Relaxed structures: TaNbO5

The Nb and Ta atoms of TaNbO5 were arranged in different patterns on the sites that they share. All patterns used one cell of 21 atoms with 6 of these sites, and the atoms and the lattice relaxed.

TaNbO5 (P1), relaxed in PBEsol (VASP) (doubtful: the cell's symmetry or starting geometry may have kept it from a lower structure):
21
Lattice="3.8405 -3.8563 -0.0169 -1.9931 0 -6.502 7.6803 3.8554 -0.0335" pbc="T T T"
O 0.892 -0.001 -5.662
O 4.733 -0.001 -5.679
O 8.573 -0.001 -5.696
O 2.833 -1.928 -5.18
Ta -1.034 0 -5.184
Ta 2.806 0 -5.201
Ta 6.646 0 -5.218
O 2.833 1.928 -5.18
O 6.673 1.927 -5.197
O 2.797 -0.001 -3.267
O 6.637 -0.001 -3.284
O 10.477 -0.001 -3.301
Nb 2.847 0 -1.399
Nb 6.688 -0.001 -1.416
Nb 10.528 -0.001 -1.433
O 2.928 -1.928 -1.304
O 6.768 -1.928 -1.32
O 6.768 1.928 -1.32
O 4.803 0 -0.861
O 8.643 0 -0.877
O 0.962 0 -0.844

TaNbO5 (P1), P1 order with 67% unlike pairs, relaxed in PBEsol (VASP) (doubtful: the cells may differ in a second way, such as a distortion that only some of them made, so their differences needn't come from the stated change):
21
Lattice="3.8326 -3.9018 0.0009 -1.9435 0.0284 -6.4663 7.6648 3.9018 -0.0483" pbc="T T T"
O 1.013 0.012 -5.664
O 4.838 0.009 -5.701
O 8.672 0.018 -5.68
O 2.932 -1.959 -5.207
Ta -0.907 -0.137 -5.185
Nb 2.925 -0.133 -5.165
Ta 6.764 -0.133 -5.193
O 2.928 1.917 -5.217
O 6.753 1.92 -5.221
O -0.889 0.036 -3.275
O 2.93 0 -3.272
O 6.764 0 -3.29
O 6.776 -1.911 -1.356
Nb 2.948 0.179 -1.387
Ta 6.773 0.177 -1.393
Nb 10.605 0.174 -1.443
O 6.78 2.014 -1.377
O 2.938 -1.913 -1.326
O 1.029 0.014 -0.86
O 4.858 0.007 -0.911
O 8.697 0.009 -0.904
